Relaxed structures: LaY2Cu2Al7

One point defect at a time was put into LaY2Cu2Al7: Al vacancy (7-fold site); Cu interstitial. The perfect cell has 36 atoms. Its lattice was held, and the atoms relaxed.

LaY2Cu2Al7 (C2/m), relaxed in r2SCAN+D3(BJ):
{"group": "C2/m", "cell": {"a": 9.525, "b": 5.499, "c": 9.063, "beta": 110.51}, "sites": [["Al", "2d", 0, 0.5, 0.5], ["Al", "4i", 0.0825, 0.5, 0.2383], ["Al", "8j", 0.1721, 0.2455, 0.7618], ["Cu", "4i", 0.1645, 0.5, 0.9938], ["La", "2a", 0, 0, 0], ["Y", "4i", 0.1422, 0, 0.4264]]}

A neutral Al vacancy (7-fold site) in LaY2Cu2Al7 (C2/m), 36-atom cell, relaxed in r2SCAN:
35
Lattice="2.7658 -1.5968 -8.5364 -8.2973 4.7905 0 8.2973 4.7904 0" pbc="T T T"
Cu -2.77 1.607 -8.48
Cu 2.755 1.596 -8.48
Cu 8.264 1.616 -8.492
La -5.525 3.193 -8.533
La 0.004 3.188 -8.533
Al -1.357 0.796 -6.504
Al 1.354 0.782 -6.501
Al 4.164 0.777 -6.504
Al -2.766 3.227 -6.501
Al 2.759 3.221 -6.501
Al 8.281 3.23 -6.507
Al -1.422 5.585 -6.507
Al 1.393 5.583 -6.532
Al 4.121 5.581 -6.501
Y -0.011 3.205 -4.894
Y 5.514 3.203 -4.927
Y 2.75 7.988 -4.894
Al -2.765 1.595 -4.264
Al 2.768 1.596 -4.264
Al -0.002 6.388 -4.254
Y 0.018 0.019 -3.662
Y -2.773 4.765 -3.662
Y 2.786 4.779 -3.647
Al -1.35 2.408 -2.024
Al 1.38 2.427 -2.028
Al 4.206 2.412 -2.019
Al 5.545 4.733 -2.019
Al -5.526 4.756 -2.024
Al 0.019 4.781 -2.03
Al 1.401 7.174 -2.03
Al 4.119 7.172 -2.028
Cu 2.78 1.594 -0.05
La 2.75 4.799 -0.005
Cu 0.022 6.375 -0.046
Cu 5.541 6.376 -0.05

A neutral Al vacancy (7-fold site) in LaY2Cu2Al7 (C2/m), 36-atom cell, relaxed in PBEsol:
35
Lattice="2.7505 -1.5879 -8.4744 -8.2515 4.7638 0 8.2515 4.7638 0" pbc="T T T"
La -5.49 3.18 -8.469
La 0.002 3.164 -8.469
Cu -2.757 1.601 -8.42
Cu 2.736 1.588 -8.42
Cu -0.004 6.354 -8.435
Al -1.349 0.789 -6.462
Al 1.346 0.776 -6.453
Al 4.143 0.774 -6.462
Al -2.75 3.211 -6.453
Al 2.744 3.207 -6.459
Al 8.236 3.209 -6.462
Al 4.096 5.548 -6.459
Al -1.412 5.554 -6.462
Al 1.386 5.551 -6.469
Y -0.01 3.187 -4.86
Y 5.484 3.186 -4.896
Y 2.735 7.943 -4.86
Al 2.755 1.591 -4.233
Al 5.5 6.346 -4.233
Al -0.021 6.364 -4.21
Y 0.02 0.021 -3.634
Y -2.759 4.736 -3.634
Y 2.769 4.753 -3.614
Al -1.341 2.394 -2.009
Al 1.374 2.419 -2.01
Al 4.205 2.39 -2.006
Al -5.494 4.729 -2.009
Al 5.534 4.691 -2.006
Al 0.005 4.76 -2.008
Al 1.381 7.143 -2.008
Al 4.093 7.129 -2.01
Cu 2.772 1.586 -0.052
Cu 5.514 6.334 -0.052
La 2.735 4.773 -0.009
Cu -0.017 6.361 -0.049

A neutral Al vacancy (7-fold site) in LaY2Cu2Al7 (C2/m), 36-atom cell, relaxed in r2SCAN+D3(BJ):
35
Lattice="2.7497 -1.5875 -8.4881 -8.2491 4.7626 0 8.2491 4.7626 0" pbc="T T T"
La -5.492 3.174 -8.486
La 0.005 3.17 -8.486
Cu -2.753 1.599 -8.433
Cu 2.738 1.585 -8.433
Cu 8.227 1.6 -8.449
Al -1.349 0.791 -6.466
Al 1.346 0.777 -6.462
Al 4.14 0.772 -6.466
Al -2.75 3.208 -6.462
Al 2.743 3.203 -6.466
Al 8.233 3.21 -6.469
Al 4.097 5.548 -6.466
Al -1.412 5.553 -6.469
Al 1.385 5.55 -6.489
Y -0.01 3.186 -4.865
Y 5.482 3.185 -4.896
Y 2.735 7.941 -4.865
Al -2.749 1.586 -4.24
Al 2.751 1.587 -4.24
Al -0.005 6.353 -4.227
Y 0.017 0.016 -3.64
Y -2.755 4.74 -3.64
Y 2.769 4.751 -3.627
Al -1.342 2.394 -2.014
Al 1.372 2.413 -2.018
Al 4.185 2.397 -2.009
Al -5.494 4.728 -2.014
Al 5.515 4.702 -2.009
Al 0.016 4.755 -2.018
Al 1.39 7.134 -2.018
Al 4.095 7.131 -2.018
Cu 0.006 6.346 -0.05
Cu 2.765 1.585 -0.049
La 2.734 4.772 -0.005
Cu 5.509 6.338 -0.049

A neutral Cu interstitial in LaY2Cu2Al7 (C2/m), 36-atom cell, relaxed in r2SCAN:
37
Lattice="2.7658 -1.5968 -8.5364 -8.2974 4.7904 0 8.2974 4.7904 0" pbc="T T T"
Cu -2.797 1.631 -8.472
Cu 2.798 1.638 -8.472
La 5.336 3.04 -8.523
Cu 0.005 6.358 -8.48
La 2.966 7.822 -8.525
Al 8.294 3.265 -6.56
Al 4.183 0.77 -6.477
Al -2.751 3.226 -6.469
Al 2.754 3.225 -6.467
Al -1.408 5.588 -6.508
Al 1.405 5.579 -6.506
Al 4.113 5.551 -6.481
Al -1.368 0.835 -6.391
Al 1.373 0.841 -6.382
Y 0.009 3.221 -4.903
Y 5.535 3.199 -4.89
Y 2.752 7.982 -4.915
Al -0.003 6.407 -4.291
Al 5.508 6.37 -4.266
Al 2.793 1.61 -4.246
Y -2.764 4.823 -3.651
Y 2.767 4.795 -3.622
Y 8.291 4.791 -3.623
Al -4.215 2.493 -2.198
Al -1.328 2.486 -2.193
Al -5.531 4.774 -2.057
Al -0.002 4.777 -2.064
Al 1.398 7.184 -2.057
Al 1.362 2.393 -2.047
Al 4.182 2.422 -2.015
Al 5.533 4.813 -1.963
Al -1.411 7.212 -2.03
Cu -1.683 1.566 -0.053
Cu -0.024 6.333 -0.054
Cu 4.461 6.36 -0.073
La -2.768 4.767 -0.005
Cu -5.514 6.336 -0.05

A neutral Cu interstitial in LaY2Cu2Al7 (C2/m), 36-atom cell, relaxed in PBEsol:
37
Lattice="2.7505 -1.5879 -8.4744 -8.2515 4.7638 0 8.2515 4.7638 0" pbc="T T T"
La 5.305 3.019 -8.459
La 2.951 7.772 -8.461
Cu -2.78 1.633 -8.41
Cu 2.783 1.645 -8.41
Cu 0.006 6.312 -8.418
Al 8.248 3.249 -6.524
Al 1.4 5.547 -6.459
Al -1.402 5.556 -6.462
Al 4.157 0.762 -6.435
Al -2.735 3.209 -6.417
Al 2.739 3.209 -6.415
Al 4.092 5.516 -6.44
Al -1.354 0.834 -6.34
Al 1.36 0.84 -6.326
Y 0.01 3.206 -4.868
Y 5.506 3.179 -4.857
Y 2.735 7.936 -4.883
Al -0.002 6.376 -4.261
Al 2.781 1.603 -4.211
Al 5.473 6.324 -4.237
Y -2.749 4.799 -3.625
Y 2.753 4.767 -3.593
Y 8.244 4.764 -3.593
Al -4.189 2.487 -2.194
Al -1.325 2.479 -2.189
Al 0 4.749 -2.052
Al 1.348 2.377 -2.025
Al 4.159 2.411 -1.997
Al -5.505 4.747 -2.042
Al 1.395 7.142 -2.036
Al -1.404 7.173 -2.015
Al 5.503 4.787 -1.937
Cu -1.662 1.562 -0.055
Cu -0.027 6.289 -0.052
Cu 4.431 6.327 -0.078
La -2.753 4.735 -0.005
Cu -5.482 6.295 -0.047

A neutral Cu interstitial in LaY2Cu2Al7 (C2/m), 36-atom cell, relaxed in r2SCAN+D3(BJ):
37
Lattice="2.7497 -1.5875 -8.4881 -8.2491 4.7626 0 8.2491 4.7626 0" pbc="T T T"
La 5.303 3.022 -8.475
La 2.951 7.775 -8.475
Cu -2.779 1.624 -8.425
Cu 2.78 1.632 -8.425
Cu 0.004 6.326 -8.433
Al 8.245 3.246 -6.519
Al 1.397 5.547 -6.468
Al -1.399 5.556 -6.469
Al -1.358 0.832 -6.353
Al 4.158 0.766 -6.44
Al -2.735 3.209 -6.429
Al 2.738 3.207 -6.427
Al 4.09 5.518 -6.443
Al 1.364 0.837 -6.344
Y 0.01 3.204 -4.874
Y 5.503 3.18 -4.862
Y 2.736 7.935 -4.888
Al -0.003 6.37 -4.266
Al 2.776 1.601 -4.222
Al 5.476 6.334 -4.242
Y -2.748 4.797 -3.632
Y 2.751 4.767 -3.602
Y 8.243 4.764 -3.601
Al -4.188 2.48 -2.187
Al -1.323 2.473 -2.182
Al -0.003 4.749 -2.055
Al 1.351 2.378 -2.036
Al 4.158 2.409 -2.005
Al -5.499 4.746 -2.049
Al 5.5 4.784 -1.957
Al 1.391 7.142 -2.047
Al -1.403 7.17 -2.02
Cu -1.67 1.548 -0.053
Cu -0.024 6.295 -0.052
Cu 4.434 6.316 -0.072
La -2.752 4.74 -0.005
Cu -5.481 6.299 -0.049
